Relaxed structures: MgGeO3

In MgGeO3, one Mg atom in 8 was replaced by Er or Lu. All runs used one cell of 40 atoms, in which the atoms and the lattice relaxed.

Er substituting for Mg in MgGeO3 (R-3), 1 in 8, spin-polarized, relaxed in PBEsol:
{"group": "R3", "cell": {"a": 10.043, "c": 13.943}, "sites": [["Er", "3a", 0, 0, 0.8664], ["Ge", "3a", 0, 0, 0.3459], ["Ge", "3a", 0, 0, 0.6496], ["Ge", "9b", 0.0021, 0.5004, 0.3465], ["Ge", "9b", 0.1685, 0.3377, 0.9892], ["Mg", "3a", 0, 0, 0.1421], ["Mg", "9b", 0.0014, 0.5007, 0.8609], ["Mg", "9b", 0.0074, 0.5031, 0.1399], ["O", "9b", 0.0076, 0.8495, 0.7399], ["O", "9b", 0.0088, 0.8229, 0.075], ["O", "9b", 0.0089, 0.3205, 0.0795], ["O", "9b", 0.0212, 0.1739, 0.5882], ["O", "9b", 0.0245, 0.6741, 0.5878], ["O", "9b", 0.1368, 0.4613, 0.5896], ["O", "9b", 0.1547, 0.0106, 0.2574], ["O", "9b", 0.1757, 0.1521, 0.4116]]}

Er substituting for Mg in MgGeO3 (R-3), 1 in 8, spin-polarized, relaxed in r2SCAN:
{"group": "R3", "cell": {"a": 10.021, "c": 13.92}, "sites": [["Er", "3a", 0, 0, 0.8661], ["Ge", "3a", 0, 0, 0.3458], ["Ge", "3a", 0, 0, 0.6489], ["Ge", "9b", 0.0021, 0.5004, 0.3468], ["Ge", "9b", 0.1687, 0.338, 0.9892], ["Mg", "3a", 0, 0, 0.1426], ["Mg", "9b", 0.0015, 0.5007, 0.8604], ["Mg", "9b", 0.0084, 0.5036, 0.1403], ["O", "9b", 0.0074, 0.849, 0.7397], ["O", "9b", 0.0086, 0.3209, 0.0791], ["O", "9b", 0.0086, 0.8233, 0.0745], ["O", "9b", 0.0209, 0.1737, 0.5885], ["O", "9b", 0.0241, 0.6739, 0.5882], ["O", "9b", 0.137, 0.4617, 0.5901], ["O", "9b", 0.155, 0.0104, 0.2577], ["O", "9b", 0.1755, 0.1521, 0.4111]]}

Lu substituting for Mg in MgGeO3 (R-3), 1 in 8, relaxed in PBEsol:
{"group": "R3", "cell": {"a": 10.071, "c": 13.896}, "sites": [["Ge", "3a", 0, 0, 0.3462], ["Ge", "3a", 0, 0, 0.6476], ["Ge", "9b", 0.0014, 0.5012, 0.3477], ["Ge", "9b", 0.1686, 0.8311, 0.9885], ["Lu", "3a", 0, 0, 0.8622], ["Mg", "3a", 0, 0, 0.1422], ["Mg", "9b", 0.0022, 0.5015, 0.8604], ["Mg", "9b", 0.0093, 0.5035, 0.1398], ["O", "9b", 0.0071, 0.8506, 0.7424], ["O", "9b", 0.0091, 0.3204, 0.0782], ["O", "9b", 0.0096, 0.8231, 0.076], ["O", "9b", 0.0217, 0.176, 0.5886], ["O", "9b", 0.0236, 0.6756, 0.5887], ["O", "9b", 0.1441, 0.469, 0.5883], ["O", "9b", 0.1554, 0.0111, 0.2568], ["O", "9b", 0.1758, 0.1518, 0.4119]]}

Lu substituting for Mg in MgGeO3 (R-3), 1 in 8, relaxed in r2SCAN:
{"group": "R3", "cell": {"a": 10.038, "c": 13.881}, "sites": [["Ge", "3a", 0, 0, 0.346], ["Ge", "3a", 0, 0, 0.6472], ["Ge", "9b", 0.0013, 0.5011, 0.3477], ["Ge", "9b", 0.1687, 0.8311, 0.9887], ["Lu", "3a", 0, 0, 0.8618], ["Mg", "3a", 0, 0, 0.1425], ["Mg", "9b", 0.0024, 0.5015, 0.86], ["Mg", "9b", 0.0096, 0.5038, 0.1403], ["O", "9b", 0.0071, 0.8498, 0.7419], ["O", "9b", 0.0088, 0.3208, 0.078], ["O", "9b", 0.0094, 0.8232, 0.0757], ["O", "9b", 0.0213, 0.1756, 0.5887], ["O", "9b", 0.0233, 0.6751, 0.589], ["O", "9b", 0.1438, 0.4689, 0.5891], ["O", "9b", 0.1557, 0.0109, 0.2572], ["O", "9b", 0.1753, 0.1519, 0.4114]]}
